Relaxed structures: Sc2InAl2N5

One point defect at a time was put into Sc2InAl2N5: N vacancy (next to 2 Al, 2 In and 2 Sc); Al vacancy (6-fold site); In-on-Al antisite (6-fold site). The perfect cell has 30 atoms. Its lattice was held, and the atoms relaxed.

A neutral N vacancy (next to 2 Al, 2 In and 2 Sc) in Sc2InAl2N5 (Cm), 30-atom cell, spin-polarized, relaxed in PBE:
29
Lattice="-5.1247 -4.6269 -0.0632 -5.1247 4.6269 -0.0632 3.6459 0 -6.7376" pbc="T T T"
N -3.028 -3.113 -6.243
N -3.028 3.113 -6.243
N -3.189 0 -6.068
Al -4.26 -1.71 -5.697
Al 0.801 0 -5.694
Al -4.26 1.71 -5.697
N -0.299 -1.46 -4.862
N -0.299 1.46 -4.862
In -1.823 -3.183 -4.087
In -1.938 0 -4.108
In -1.823 3.183 -4.087
N -3.264 -1.57 -3.287
N -3.264 1.57 -3.287
N -8.41 0 -3.166
Sc -4.664 -3.095 -2.802
Sc -4.664 3.095 -2.802
Sc -4.659 0 -2.676
N -6.153 -1.544 -1.946
N -1.041 0 -1.947
N -6.153 1.544 -1.946
Al -2.342 -1.555 -1.414
Al -7.531 0 -1.371
Al -2.342 1.555 -1.414
N -3.683 -3.082 -0.653
N -3.696 0 -0.748
N -3.683 3.082 -0.653
Sc -5.15 -1.578 -0.07
Sc -5.15 1.578 -0.07
Sc -0.066 0 -0.041

A neutral Al vacancy (6-fold site) in Sc2InAl2N5 (Cm), 30-atom cell, spin-polarized, relaxed in PBE:
29
Lattice="-5.1247 -4.6269 -0.0632 -5.1247 4.6269 -0.0632 3.6459 0 -6.7376" pbc="T T T"
Sc -1.581 1.576 -6.789
Sc 3.544 -0.034 -6.726
N -3.033 -3.109 -6.241
N -3.033 0.025 -6.241
N -2.979 3.085 -5.98
Al 0.789 -0.027 -5.684
Al -4.336 1.569 -5.748
Al -4.263 -1.542 -5.591
N -0.339 -1.542 -4.85
N -5.479 0.068 -4.919
N -0.354 1.474 -4.856
In -1.894 -3.079 -4.04
In -1.894 -0.006 -4.04
In -1.895 3.085 -4.037
N -3.456 -1.542 -3.77
N -8.352 0 -3.205
N -3.227 1.543 -3.142
Sc -4.598 -3.066 -2.747
Sc -4.598 -0.018 -2.747
Sc -4.719 3.085 -2.718
N -6.034 1.439 -2.053
N -6.091 -1.542 -2.008
N -0.909 0.103 -1.99
Al -7.489 0.054 -1.393
Al -2.364 1.488 -1.33
N -3.756 -3.17 -0.673
N -3.756 0.086 -0.673
N -3.667 3.085 -0.667
Sc -5.1 -1.542 -0.096

A neutral In-on-Al antisite (6-fold site) in Sc2InAl2N5 (Cm), 30-atom cell, relaxed in PBE:
30
Lattice="-5.1247 -4.6269 -0.0632 -5.1247 4.6269 -0.0632 3.6459 0 -6.7376" pbc="T T T"
Sc -1.49 1.556 -6.793
Sc -1.49 4.613 -6.793
N -3.013 -3.1 -6.197
N -3.013 0.015 -6.197
N -2.974 3.085 -6.048
Al -4.322 1.531 -5.658
Al -4.276 -1.542 -5.555
Al 0.803 0.012 -5.594
N -5.475 0.026 -4.906
N -0.335 -1.542 -4.845
N -0.351 1.516 -4.842
In -1.914 -3.108 -4.125
In -1.914 0.023 -4.125
In -1.905 3.085 -4.054
N -3.395 -1.542 -3.581
N -8.381 0.004 -3.266
N -3.256 1.538 -3.203
Sc -4.687 -3.101 -2.79
Sc -4.687 0.017 -2.79
Sc -4.647 3.085 -2.792
N -6.124 -1.542 -1.99
N -0.954 0.079 -1.987
N -6.079 1.463 -2.05
In -2.365 -1.542 -1.407
Al -7.49 -0.042 -1.402
Al -2.365 1.585 -1.339
N -3.713 -3.157 -0.662
N -3.713 0.072 -0.662
N -3.647 3.085 -0.675
Sc -5.186 -1.542 -0.065
